Computed properties of Li2NbO2 (C2/m)

This crystal was built from Li2VO2 (P-3m1) by replacing V by Nb.

How was it computed?
We optimised the atoms and lattice with plane-wave PBEsol in VASP, keeping the symmetry.

Computing times, on virtual CPUs of a shared server
Method | k-points | One run
PBEsol (VASP) | 10×7×10 | 3.5 min on 2 CPUs
rSCAN (VASP) | 10×7×10 | 4.3 min on 4 CPUs
One run is the wall time to compute the 10-atom cell from scratch, at fixed geometry with those k-points, plus any analysis of its bands, orbitals and charges, which differs between methods.

To within 0.02 Å, the relaxed crystal has the higher symmetry P-3m1. A machine-learned potential finds that this structure, once disturbed, distorts and gains at least 14 meV per atom. In a test of crystals so near a higher symmetry, about one in twenty had stopped over 1 meV per atom short of its minimum. The density of states is a broadened average over interpolated bands, and can be 20% or more from the value at the Fermi level itself.

Where are the atoms?
Monoclinic, C2/m (No. 12), with a = 5.101 Å, b = 2.945 Å, c = 5.878 Å, β = 90.1°
Li 4i (0.667, 0, 0.132)
O 4i (0.334, 0, 0.239)
Nb 2c (0, 0, 1/2)

What does the calculation predict?
Formation energy (eV/atom): PBEsol gives −1.822
Volume per atom (Å³): PBEsol gives 8.83
Density of states within 0.4 eV of E_F (states/eV per atom): PBEsol gives 0.20

It has no band gap in PBEsol, and the states at the Fermi level are mainly Nb d. The machine-learned potential CHGNet 0.3.0 has no result, as it relaxes the crystal to another structure.